Relaxed structures from a DFT study of Mg on Al's site in AlAs (F-43m)

They can include metastable forms, forms that only their symmetry keeps from distorting, and reference structures, such as a clean host or a free molecule. Many lattices were held, and may come from another functional.

A supercell with the defect (31 Al, 32 As and 1 Mg atoms, charge -1), relaxed in r2SCAN:
64
Lattice="0 11.3537 0 -11.3537 0 0 0 0 11.3537" pbc="T T T"
Al -5.677 0 0
Mg 0 0 0
Al -8.511 2.843 0.026
Al -5.676 5.677 -0.001
Al 0 5.677 0
Al -2.842 8.512 0.026
As -4.251 1.418 1.419
As -1.419 4.25 1.419
As -7.084 4.27 1.421
As -9.936 7.103 1.419
As -4.271 7.083 1.421
As -7.104 9.935 1.419
As -9.883 1.47 1.471
As -1.472 9.882 1.472
Al -8.511 0.027 2.842
Al -11.327 2.843 2.842
Al -5.674 2.835 2.835
Al -8.518 5.68 2.835
Al -2.835 5.674 2.835
Al -5.679 8.519 2.835
Al -0.026 8.512 2.842
Al -2.842 11.328 2.842
As -7.084 1.42 4.271
As -1.419 1.418 4.251
As -9.933 4.27 4.271
As -4.257 4.256 4.257
As -7.098 7.097 4.257
As -1.421 7.083 4.271
As -9.936 9.935 4.251
As -4.271 9.932 4.271
Al -5.676 0.001 5.676
Al 0 0.001 5.676
Al -8.518 2.836 5.679
Al -2.835 2.835 5.674
Al -5.676 5.677 5.676
Al 0.001 5.677 5.677
Al -8.518 8.519 5.674
Al -2.835 8.519 5.679
As -9.936 1.418 7.104
As -4.271 1.42 7.084
As -7.097 4.256 7.097
As -1.421 4.27 7.084
As -9.933 7.083 7.084
As -4.257 7.097 7.098
As -7.084 9.933 7.084
As -1.419 9.935 7.104
Al -2.842 0.027 8.511
Al -5.679 2.836 8.518
Al -0.026 2.842 8.511
Al -8.518 5.675 8.518
Al -2.835 5.68 8.518
Al -11.327 8.512 8.511
Al -5.674 8.519 8.518
Al -8.511 11.328 8.511
As -7.104 1.418 9.936
As -1.471 1.47 9.884
As -9.936 4.25 9.936
As -4.271 4.27 9.933
As -7.084 7.083 9.933
As -1.419 7.103 9.936
As -9.883 9.882 9.883
As -4.251 9.935 9.936
Al -2.842 2.842 11.327
Al -8.511 8.512 11.327

A supercell with the defect (107 Al, 108 As and 1 Mg atoms, charge -1), relaxed in r2SCAN:
216
Lattice="0 17.0306 0 -17.0306 0 0 0 0 17.0306" pbc="T T T"
Al -11.365 0 0
Al -5.666 0 0
Mg 0.001 0.001 -0.001
Al -14.187 2.844 0.029
Al -8.515 2.837 0
Al -11.344 5.687 0.001
Al -5.687 5.687 -0.001
Al 0 5.666 0
Al -14.193 8.515 0
Al -8.515 8.515 0
Al -2.837 8.516 0
Al -11.344 11.344 -0.001
Al -5.686 11.344 0.001
Al 0 11.365 0
Al -8.515 14.194 0
Al -2.844 14.187 0.028
As -9.937 1.418 1.419
As -4.248 1.419 1.419
As -1.419 4.248 1.419
As -12.753 4.278 1.42
As -7.096 4.258 1.421
As -15.612 7.094 1.419
As -9.929 7.102 1.422
As -4.258 7.096 1.421
As -12.773 9.934 1.421
As -7.102 9.929 1.422
As -1.419 9.937 1.419
As -15.612 12.783 1.419
As -9.934 12.773 1.421
As -4.277 12.753 1.419
As -12.783 15.612 1.419
As -7.094 15.612 1.419
As -15.557 1.474 1.475
As -1.474 15.557 1.474
Al -14.186 0.029 2.844
Al -8.515 0 2.837
Al -17.001 2.845 2.844
Al -11.354 2.841 2.841
Al -5.67 2.832 2.832
Al -14.19 5.677 2.841
Al -8.514 5.676 2.839
Al -2.832 5.67 2.832
Al -11.354 8.517 2.839
Al -5.676 8.514 2.839
Al 0 8.516 2.837
Al -14.199 11.361 2.832
Al -8.516 11.355 2.839
Al -2.84 11.354 2.84
Al -11.361 14.199 2.832
Al -5.676 14.19 2.84
Al -0.028 14.187 2.844
Al -2.844 17.002 2.844
As -1.419 1.419 4.248
As -15.612 15.612 4.248
As -12.753 1.42 4.278
As -7.096 1.42 4.258
As -15.611 4.278 4.278
As -9.932 4.26 4.26
As -4.256 4.256 4.256
As -12.771 7.098 4.26
As -7.096 7.096 4.259
As -1.421 7.096 4.258
As -15.61 9.934 4.258
As -9.935 9.935 4.259
As -4.26 9.932 4.26
As -12.775 12.774 4.256
As -7.098 12.771 4.26
As -1.419 12.753 4.278
As -9.934 15.61 4.258
As -4.277 15.611 4.278
Al -11.344 0.001 5.687
Al -5.686 -0.001 5.686
Al 0 0 5.666
Al -14.19 2.841 5.677
Al -8.514 2.839 5.676
Al -2.832 2.832 5.67
Al -11.353 5.677 5.677
Al -5.674 5.674 5.674
Al 0.001 5.687 5.687
Al -14.191 8.517 5.676
Al -8.515 8.515 5.676
Al -2.839 8.514 5.676
Al -0.001 11.344 5.686
Al -11.356 11.356 5.674
Al -5.677 11.354 5.677
Al -14.199 14.199 5.67
Al -8.516 14.192 5.676
Al -2.84 14.19 5.676
As -15.612 1.419 7.094
As -9.929 1.422 7.102
As -4.258 1.42 7.096
As -12.771 4.26 7.099
As -7.096 4.259 7.096
As -1.421 4.258 7.096
As -15.609 7.102 7.102
As -9.934 7.097 7.097
As -4.259 7.096 7.096
As -12.772 9.935 7.096
As -7.097 9.934 7.097
As -1.422 9.929 7.102
As -15.61 12.773 7.096
As -9.935 12.772 7.095
As -4.26 12.771 7.098
As -12.773 15.61 7.096
As -7.102 15.609 7.102
As -1.419 15.612 7.094
Al -14.193 0 8.515
Al -8.515 0 8.515
Al -2.837 0 8.515
Al -11.355 2.839 8.517
Al -5.676 2.839 8.514
Al 0 2.837 8.515
Al -14.192 5.676 8.517
Al -8.515 5.677 8.515
Al -2.839 5.676 8.514
Al -11.354 8.515 8.515
Al -5.676 8.515 8.515
Al 0 8.515 8.515
Al -14.191 11.355 8.514
Al -8.515 11.354 8.515
Al -2.839 11.355 8.516
Al -11.354 14.192 8.514
Al -5.676 14.192 8.516
Al 0 14.194 8.515
As -12.773 1.42 9.935
As -7.102 1.422 9.929
As -1.419 1.419 9.937
As -15.61 4.257 9.935
As -9.935 4.259 9.935
As -4.26 4.26 9.932
As -12.772 7.095 9.935
As -7.097 7.097 9.934
As -1.422 7.102 9.929
As -15.609 9.928 9.929
As -9.934 9.934 9.934
As -4.259 9.935 9.935
As -12.771 12.77 9.932
As -7.095 12.772 9.935
As -1.421 12.773 9.934
As -15.612 15.612 9.937
As -9.929 15.608 9.929
As -4.258 15.61 9.934
Al -11.344 -0.001 11.344
Al -5.687 0.001 11.344
Al -0.001 5.687 11.344
Al 0.001 11.344 11.344
Al 0 0 11.365
Al -14.199 2.832 11.361
Al -8.517 2.839 11.355
Al -2.841 2.841 11.354
Al -11.357 5.674 11.357
Al -5.677 5.677 11.353
Al -14.192 8.514 11.355
Al -8.515 8.515 11.354
Al -2.839 8.517 11.354
Al -11.353 11.353 11.353
Al -5.674 11.356 11.356
Al -14.19 14.19 11.354
Al -8.514 14.191 11.354
Al -2.832 14.199 11.361
As -15.613 1.418 12.783
As -9.935 1.42 12.773
As -4.278 1.42 12.753
As -12.775 4.256 12.775
As -7.099 4.26 12.771
As -1.42 4.278 12.753
As -15.61 7.096 12.773
As -9.935 7.095 12.772
As -4.26 7.098 12.771
As -12.771 9.932 12.771
As -7.096 9.935 12.772
As -1.421 9.934 12.773
As -15.611 12.752 12.753
As -9.932 12.77 12.771
As -4.256 12.774 12.775
As -12.753 15.611 12.753
As -7.096 15.61 12.773
As -1.419 15.612 12.783
Al -8.515 0 14.193
Al -2.844 0.029 14.186
Al -11.361 2.832 14.199
Al -5.677 2.841 14.19
Al -0.029 2.844 14.187
Al -14.199 5.669 14.199
Al -8.517 5.676 14.192
Al -2.841 5.677 14.19
Al -11.355 8.514 14.192
Al -5.676 8.517 14.191
Al 0 8.515 14.193
Al -14.19 11.354 14.19
Al -8.514 11.355 14.191
Al -2.832 11.361 14.198
Al -17.001 14.186 14.186
Al -11.354 14.19 14.19
Al -5.67 14.199 14.199
Al -14.187 17.001 14.187
As -12.783 1.418 15.613
As -7.094 1.419 15.612
As -1.475 1.474 15.557
As -15.613 4.248 15.613
As -9.935 4.257 15.61
As -4.278 4.278 15.611
As -12.773 7.096 15.61
As -7.102 7.102 15.609
As -1.419 7.094 15.612
As -15.612 9.936 15.612
As -9.929 9.928 15.609
As -4.258 9.934 15.61
As -12.753 12.752 15.611
As -7.096 12.773 15.61
As -1.419 12.783 15.612
As -15.557 15.556 15.557
As -9.937 15.612 15.612
As -4.248 15.612 15.612
Al -2.844 2.845 17.001
Al -14.186 14.186 17.001

A supercell with the defect (31 Al, 32 As and 1 Mg atoms, charge -1), relaxed in HSE06 with r2SCAN's correction to the forces for the k-mesh:
64
Lattice="0 11.3524 0 -11.3524 0 0 0 0 11.3524" pbc="T T T"
Al -5.676 0.001 -0.001
Mg 0 -0.001 0
Al -8.509 2.843 0.026
Al -5.676 5.677 -0.001
Al 0 5.676 -0.001
Al -2.842 8.51 0.026
As -4.25 1.418 1.419
As -1.419 4.249 1.419
As -7.083 4.269 1.421
As -9.935 7.102 1.419
As -4.271 7.082 1.421
As -7.103 9.934 1.419
As -9.882 1.471 1.471
As -1.473 9.88 1.473
Al -8.51 0.027 2.842
Al -11.325 2.843 2.842
Al -5.673 2.835 2.834
Al -8.517 5.679 2.834
Al -2.834 5.674 2.834
Al -5.679 8.518 2.834
Al -0.026 8.51 2.842
Al -2.842 11.326 2.842
As -7.083 1.42 4.27
As -1.419 1.418 4.25
As -9.932 4.269 4.27
As -4.257 4.256 4.257
As -7.097 7.096 4.257
As -1.421 7.082 4.271
As -9.935 9.934 4.25
As -4.271 9.931 4.271
Al -5.676 0.001 5.676
Al 0.001 0.001 5.676
Al -8.517 2.835 5.678
Al -2.834 2.835 5.673
Al -5.676 5.677 5.676
Al 0.001 5.676 5.676
Al -8.517 8.518 5.673
Al -2.834 8.518 5.679
As -9.935 1.418 7.103
As -4.27 1.42 7.083
As -7.097 4.256 7.097
As -1.421 4.269 7.083
As -9.932 7.082 7.083
As -4.257 7.096 7.097
As -7.083 9.931 7.083
As -1.419 9.934 7.103
Al -2.842 0.027 8.51
Al -5.678 2.835 8.517
Al -0.026 2.843 8.51
Al -8.517 5.674 8.517
Al -2.834 5.679 8.517
Al -11.325 8.511 8.509
Al -5.673 8.518 8.517
Al -8.509 11.327 8.509
As -7.103 1.418 9.935
As -1.471 1.47 9.882
As -9.935 4.249 9.934
As -4.27 4.269 9.932
As -7.083 7.082 9.932
As -1.419 7.102 9.935
As -9.881 9.881 9.881
As -4.25 9.934 9.935
Al -2.842 2.843 11.325
Al -8.51 8.51 11.325

A supercell with the defect (31 Al, 32 As and 1 Mg atoms, charge -1), relaxed in PBEsol with r2SCAN's correction to the forces for the k-mesh:
64
Lattice="0 11.3638 0 -11.3638 0 0 0 0 11.3638" pbc="T T T"
Al -5.682 0 0
Mg 0 -0.001 0
Al -8.518 2.846 0.026
Al -5.681 5.682 0
Al 0 5.682 -0.001
Al -2.845 8.518 0.026
As -4.254 1.419 1.42
As -7.09 4.274 1.423
As -1.42 4.252 1.42
As -9.945 7.11 1.42
As -4.274 7.089 1.423
As -7.111 9.944 1.42
As -9.894 1.47 1.471
As -1.472 9.892 1.472
Al -8.517 0.028 2.846
Al -11.336 2.846 2.845
Al -5.679 2.838 2.837
Al -8.526 5.685 2.837
Al -2.836 5.68 2.836
Al -5.684 8.527 2.836
Al -0.026 8.518 2.845
Al -2.845 11.338 2.845
As -7.09 1.422 4.275
As -1.42 1.419 4.254
As -9.942 4.274 4.275
As -4.261 4.26 4.261
As -7.104 7.103 4.26
As -1.423 7.089 4.275
As -9.945 9.944 4.254
As -4.274 9.941 4.274
Al -5.681 0 5.681
Al 0.001 0.001 5.682
Al -8.526 2.837 5.685
Al -2.837 2.838 5.679
Al -5.681 5.683 5.681
Al 0 5.682 5.681
Al -8.526 8.527 5.678
Al -2.836 8.527 5.684
As -9.945 1.419 7.112
As -4.275 1.422 7.09
As -7.104 4.26 7.104
As -1.423 4.274 7.09
As -9.942 7.089 7.09
As -4.26 7.103 7.104
As -7.09 9.941 7.09
As -1.42 9.944 7.111
Al -2.846 0.028 8.517
Al -5.685 2.838 8.526
Al -0.027 2.846 8.518
Al -8.526 5.679 8.526
Al -2.837 5.685 8.526
Al -11.336 8.518 8.517
Al -5.679 8.527 8.526
Al -8.518 11.337 8.518
As -7.112 1.419 9.945
As -1.471 1.47 9.894
As -9.945 4.252 9.945
As -4.275 4.274 9.942
As -7.09 7.089 9.942
As -1.42 7.11 9.945
As -9.894 9.892 9.894
As -4.254 9.944 9.945
Al -2.845 2.846 11.336
Al -8.517 8.518 11.336
